Relaxed structures: Sr2Rh2Ni

In Sr2Rh2Ni, every Ni atom was replaced by Pd or Pt. Each began in the structure of Sr2Rh2Ni, and the atoms and the lattice relaxed within its symmetry.

Sr2Rh2Pd (Immm), relaxed in PBEsol (VASP):
{"group": "Immm", "cell": {"a": 4.657, "b": 5.076, "c": 9.335}, "sites": [["Pd", "2b", 0, 0.5, 0.5], ["Rh", "4g", 0, 0.2554, 0], ["Sr", "4i", 0, 0, 0.3044]]}

Sr2Rh2Pt (Immm), relaxed in PBEsol (VASP):
{"group": "Immm", "cell": {"a": 4.618, "b": 5.101, "c": 9.315}, "sites": [["Pt", "2b", 0, 0.5, 0.5], ["Rh", "4g", 0, 0.2557, 0], ["Sr", "4i", 0, 0, 0.3031]]}

Sr2Rh2Pt (Immm), held on the lattice of Sr2Rh2Ni, relaxed in r2SCAN (VASP):
{"group": "Immm", "cell": {"a": 4.403, "b": 5.157, "c": 9.524}, "sites": [["Pt", "2b", 0, 0.5, 0.5], ["Rh", "4g", 0, 0.2597, 0], ["Sr", "4i", 0, 0, 0.3018]]}

Sr2Rh2Pt (Immm), held on the lattice of Sr2Rh2Ni, relaxed in PBEsol (VASP):
{"group": "Immm", "cell": {"a": 4.364, "b": 5.112, "c": 9.42}, "sites": [["Pt", "2b", 0, 0.5, 0.5], ["Rh", "4g", 0, 0.2595, 0], ["Sr", "4i", 0, 0, 0.3014]]}
